Pb3NiO4 (R-3c)

This crystal was built from Ba3NiO4 (R-3c) by replacing Ba by Pb.

VASP relaxed the cell in r2SCAN, with PBE PAW potentials (O, Ni, Pb_d), a 520 eV cutoff, Gaussian smearing of 0.02 eV. That geometry also served for the hybrid HSE06 (VASP). A copy was also relaxed with PBEsol (VASP).

Computing times, on virtual CPUs of a shared Intel Xeon server
Method | k-points | One run
r2SCAN (VASP) | 4×4×4 | not given
r2SCAN (GPAW) | 4×4×4 | 46 min on 8 CPUs
PBEsol (VASP) | 4×4×4 | not given
HSE06 (VASP) | 2×2×2 | not given
HSEsol (VASP) | 2×2×2 | not given
PBEsol+DMFT (w2dynamics) | 6×6×6 | not given
One run is the wall time to compute the 16-atom cell from scratch, at fixed geometry with those k-points, plus any analysis of its bands, orbitals and charges, which differs between methods. DMFT's k-points and times are for primitive cells, which can have fewer atoms, and one run covers its bands and all the iterations of its loop.

A machine-learned potential finds that this structure, once disturbed, distorts and gains at least 131 meV per atom. Spin-orbit coupling is left out of the properties listed below, though the crystal holds Pb. Bulk Pb3NiO4 was computed with parallel spins. At its relaxed geometry under PBEsol, one antiparallel start ends within 15 meV per magnetic atom, so the true order is left open.

The crystal is trigonal (R-3c). Its primitive cell in POSCAR format:
Pb3NiO4
1.0
3.7754 2.1797 5.2261
-3.7754 2.1797 5.2261
0 -4.3594 5.2261
O Ni Pb
8 2 6
Direct
0 0 0
0.5 0.5 0.5
0.0093 0.4907 0.25
0.9907 0.5093 0.75
0.25 0.0093 0.4907
0.75 0.9907 0.5093
0.4907 0.25 0.0093
0.5093 0.75 0.9907
0.25 0.25 0.25
0.75 0.75 0.75
0.6773 0.8227 0.25
0.3227 0.1773 0.75
0.25 0.6773 0.8227
0.75 0.3227 0.1773
0.8227 0.25 0.6773
0.1773 0.75 0.3227

Property | r2SCAN | HSE06 | PBEsol
Band gap (eV) | 0.85 | 2.25 | 0.37
Formation energy (eV/atom) | −0.943 | n/a | −0.833
Spin moment per atom (μB) | 0.25 | 0.25 | 0.25
Volume per atom (Å³) | 16.13 | n/a | 15.74

In r2SCAN the valence edge is mainly Ni d and O p; the conduction edge is mainly Ni d. Dynamical mean-field theory (PBEsol+DMFT in w2dynamics; U = 8.9 eV and J = 0.93 eV on Ni d; a static U of 8 eV on O p) describes the paramagnet at 600 K. Such results depend on U and J, and a gap is typically 0.6 eV off. The paramagnet is an insulator, whose states are 16% Ni d just below the gap and 48% just above. It has a gap of about 1.6 eV and unscreened d moments of up to 1.8 μB.

At 0 K, the machine-learned potential MACE-MPA-0 finds it unstable, with imaginary vibration at the zone centre (down to 176i cm⁻¹).